Relaxed structures: GeSb2S2Te2

The amount of Cl in GeSb2S2Te2 was varied, by putting it in place of one Te atom (6-fold site) in cells of 49, 28 and 14 atoms. In each cell the atoms and the lattice relaxed.

GeSb2S2Te2 (R3m), relaxed in rVV10:
{"group": "R3m", "cell": {"a": 4.14, "c": 40.032}, "sites": [["Ge", "3a", 0, 0, 0.4362], ["S", "3a", 0, 0, 0.1297], ["S", "3a", 0, 0, 0.2882], ["Sb", "3a", 0, 0, 0.5754], ["Sb", "3a", 0, 0, 0.9968], ["Te", "3a", 0, 0, 0.7096], ["Te", "3a", 0, 0, 0.8641]]}

Cl substituting for Te (6-fold site) in GeSb2S2Te2 (R3m), 7.14% Cl, relaxed in rVV10:
{"group": "R3", "cell": {"a": 10.914, "c": 40.181}, "sites": [["Cl", "3a", 0, 0, 0.9962], ["Ge", "3a", 0, 0, 0.2781], ["Ge", "9b", 0.0458, 0.8133, 0.9453], ["Ge", "9b", 0.1426, 0.4261, 0.278], ["S", "3a", 0, 0, 0.4262], ["S", "3a", 0, 0, 0.5845], ["S", "9b", 0.0491, 0.8066, 0.0949], ["S", "9b", 0.0517, 0.8132, 0.2511], ["S", "9b", 0.1155, 0.4234, 0.4222], ["S", "9b", 0.1431, 0.4311, 0.5844], ["Sb", "3a", 0, 0, 0.1379], ["Sb", "3a", 0, 0, 0.7146], ["Sb", "9b", 0.0432, 0.8061, 0.8075], ["Sb", "9b", 0.0518, 0.8139, 0.3836], ["Sb", "9b", 0.1457, 0.4282, 0.1394], ["Sb", "9b", 0.1464, 0.4339, 0.7188], ["Te", "3a", 0, 0, 0.8522], ["Te", "9b", 0.0471, 0.8108, 0.5184], ["Te", "9b", 0.0493, 0.8074, 0.6713], ["Te", "9b", 0.1437, 0.4245, 0.005], ["Te", "9b", 0.1447, 0.4279, 0.85]]}

Cl substituting for Te (6-fold site) in GeSb2S2Te2 (R3m), 12.5% Cl, relaxed in rVV10:
{"group": "R3m", "cell": {"a": 8.235, "c": 40.167}, "sites": [["Cl", "3a", 0, 0, 0.7882], ["Ge", "3a", 0, 0, 0.0633], ["Ge", "9b", 0.167, 0.3341, 0.398], ["S", "3a", 0, 0, 0.2048], ["S", "3a", 0, 0, 0.3711], ["S", "9b", 0.1668, 0.3336, 0.7036], ["S", "9b", 0.1672, 0.3343, 0.5458], ["Sb", "3a", 0, 0, 0.5023], ["Sb", "3a", 0, 0, 0.9238], ["Sb", "9b", 0.0016, 0.5008, 0.5033], ["Sb", "9b", 0.167, 0.334, 0.2592], ["Te", "3a", 0, 0, 0.6365], ["Te", "9b", 0.0002, 0.5001, 0.7903], ["Te", "9b", 0.0032, 0.5016, 0.6365]]}

Cl substituting for Te (6-fold site) in GeSb2S2Te2 (R3m), 25% Cl, relaxed in rVV10:
14
Lattice="4.1213 0 0 -2.0606 -3.5691 0 0 -2.3794 -26.4922" pbc="T T T"
Sb 0 -2.379 -26.461
S 0 -4.759 -25.083
Sb 2.061 -3.569 -22.77
Te 0 -2.379 -20.992
S 0 -4.759 -18.438
Ge 2.061 -3.569 -17.315
Te 0 -2.379 -14.965
Sb 2.061 -1.19 -13.089
S 2.061 -3.569 -11.435
Sb 0 -2.379 -9.542
Te 2.061 -1.19 -7.754
S 2.061 -3.569 -5.093
Ge 0 -2.379 -3.983
Cl 2.061 -1.19 -1.771
